Relaxed structures: BaSrTi2O6

Biaxial strain was applied to BaSrTi2O6 in the (110) plane. Positive strain is tensile. Indices refer to the conventional cell of the ordered crystal (P4/mmm). On the cubic axes of the simpler crystal in which Sr and Ba aren't told apart, (110) is of the type {100}. The atoms and the rest of the lattice relaxed, so that the only stress is the imposed one.

BaSrTi2O6 (P4/mmm), +1.2% biaxial strain in the (110) plane, relaxed in PBEsol (VASP):
{"group": "Cmmm", "cell": {"a": 7.823, "b": 7.98, "c": 3.984}, "sites": [["Ba", "2b", 0, 0.5, 0], ["O", "4e", 0.25, 0.25, 0], ["O", "4h", 0.2439, 0, 0.5], ["O", "4j", 0, 0.2486, 0.5], ["Sr", "2a", 0, 0, 0], ["Ti", "4f", 0.25, 0.25, 0.5]]}

BaSrTi2O6 (P4/mmm), +2.4% biaxial strain in the (110) plane, relaxed in PBEsol (VASP):
{"group": "Cmmm", "cell": {"a": 7.766, "b": 8.075, "c": 4.031}, "sites": [["Ba", "2b", 0, 0.5, 0], ["O", "4e", 0.25, 0.25, 0], ["O", "4h", 0.2417, 0, 0.5], ["O", "4j", 0, 0.2512, 0.5], ["Sr", "2a", 0, 0, 0], ["Ti", "4f", 0.25, 0.25, 0.5]]}

BaSrTi2O6 (P4/mmm), +3.6% biaxial strain in the (110) plane, relaxed in PBEsol (VASP):
{"group": "Cmmm", "cell": {"a": 7.713, "b": 8.17, "c": 4.078}, "sites": [["Ba", "2b", 0, 0.5, 0], ["O", "4e", 0.25, 0.25, 0], ["O", "4h", 0.2396, 0, 0.5], ["O", "4j", 0, 0.2538, 0.5], ["Sr", "2a", 0, 0, 0], ["Ti", "4f", 0.25, 0.25, 0.5]]}

BaSrTi2O6 (P4/mmm), +3.6% biaxial strain in the (110) plane, other dimensions held, relaxed in PBEsol (VASP):
{"group": "Cmmm", "cell": {"a": 7.886, "b": 8.17, "c": 4.078}, "sites": [["Ba", "2b", 0, 0.5, 0], ["O", "4e", 0.25, 0.25, 0], ["O", "4h", 0.2428, 0, 0.5], ["O", "4j", 0, 0.2507, 0.5], ["Sr", "2a", 0, 0, 0], ["Ti", "4f", 0.25, 0.25, 0.5]]}
